Relaxed structures: Sc4FeGa

The outermost plane of Sc on both faces of a (010) film of Sc4FeGa was replaced by Mg, Ti or Hf. The film has 24 atoms in its cell. They relaxed, at the in-plane lattice that an earlier step gave it.

A (010) film of Sc4FeGa, about 12 Å thick (on the ordered crystal's own axes), relaxed in PBEsol:
24
Lattice="5.5116 -0.0002 0 -2.2295 7.4768 0 0 0 22.5906" pbc="T T F"
Sc 4.394 2.782 6.52
Sc 1.644 4.695 6.52
Ga 4.134 0 6.974
Sc 1.708 1.578 7.581
Sc -1.182 5.899 7.581
Fe 0.263 3.738 8.328
Fe 3.019 3.738 8.31
Sc 4.454 1.595 9.306
Sc 1.583 5.881 9.306
Ga 1.378 0 9.94
Sc 1.645 2.937 10.289
Sc -1.118 4.54 10.289
Sc 2.752 0.802 12.302
Sc 3.286 6.675 12.302
Ga 3.019 3.738 12.65
Sc -0.058 2.143 13.285
Sc 0.584 5.334 13.285
Fe 1.378 0 14.281
Fe 4.134 0 14.263
Sc 2.689 2.16 15.01
Sc 3.349 5.316 15.01
Ga 0.263 3.738 15.617
Sc 0.003 0.956 16.07
Sc 0.523 6.52 16.07

A (010) film of Sc4FeGa, about 12 Å thick (on the ordered crystal's own axes), with Mg for the outermost Sc, relaxed in PBEsol:
24
Lattice="5.5116 -0.0002 0 -2.2295 7.4768 0 0 0 22.5504" pbc="T T F"
Mg 4.412 2.776 6.345
Mg 1.626 4.7 6.345
Ga 4.134 0 6.893
Sc 1.703 1.733 7.493
Sc -1.177 5.743 7.493
Fe 0.263 3.738 8.422
Fe 3.019 3.738 8.408
Sc 4.448 1.664 9.208
Sc 1.59 5.813 9.208
Ga 1.378 0 9.784
Sc 1.637 2.947 10.342
Sc -1.111 4.529 10.342
Sc 2.759 0.791 12.208
Sc 3.278 6.686 12.208
Ga 3.019 3.738 12.766
Sc -0.051 2.075 13.342
Sc 0.577 5.402 13.342
Fe 1.378 0 14.142
Fe 4.134 0 14.128
Sc 2.694 2.005 15.057
Sc 3.344 5.472 15.057
Ga 0.263 3.738 15.657
Mg -0.015 0.962 16.205
Mg 0.541 6.515 16.205

A (010) film of Sc4FeGa, about 12 Å thick (on the ordered crystal's own axes), with Ti for the outermost Sc, relaxed in PBEsol:
24
Lattice="5.5116 -0.0002 0 -2.2295 7.4768 0 0 0 22.5504" pbc="T T F"
Ti 4.368 2.83 6.708
Ti 1.67 4.647 6.708
Ga 4.134 0 6.927
Sc 1.688 1.566 7.528
Sc -1.162 5.911 7.528
Fe 0.263 3.738 8.234
Fe 3.019 3.738 8.244
Sc 4.451 1.555 9.325
Sc 1.587 5.922 9.325
Ga 1.378 0 9.893
Sc 1.632 2.915 10.278
Sc -1.106 4.562 10.278
Sc 2.765 0.823 12.273
Sc 3.273 6.653 12.273
Ga 3.019 3.738 12.657
Sc -0.054 2.184 13.225
Sc 0.581 5.293 13.225
Fe 1.378 0 14.306
Fe 4.134 0 14.317
Sc 2.709 2.173 15.022
Sc 3.329 5.304 15.022
Ga 0.263 3.738 15.624
Ti 0.029 0.908 15.842
Ti 0.497 6.569 15.842

A (010) film of Sc4FeGa, about 12 Å thick (on the ordered crystal's own axes), with Hf for the outermost Sc, relaxed in PBEsol:
24
Lattice="5.5116 -0.0002 0 -2.2295 7.4768 0 0 0 22.5504" pbc="T T F"
Hf 4.383 2.809 6.545
Hf 1.654 4.668 6.545
Ga 4.134 0 6.905
Sc 1.698 1.566 7.538
Sc -1.172 5.91 7.538
Fe 0.263 3.738 8.273
Fe 3.019 3.738 8.273
Sc 4.454 1.566 9.316
Sc 1.584 5.911 9.316
Ga 1.378 0 9.904
Sc 1.636 2.922 10.274
Sc -1.11 4.555 10.274
Sc 2.761 0.817 12.276
Sc 3.277 6.66 12.276
Ga 3.019 3.738 12.646
Sc -0.057 2.173 13.235
Sc 0.584 5.304 13.235
Fe 1.378 0 14.278
Fe 4.134 0 14.277
Sc 2.699 2.172 15.013
Sc 3.339 5.305 15.013
Ga 0.263 3.738 15.646
Hf 0.013 0.93 16.006
Hf 0.513 6.547 16.006
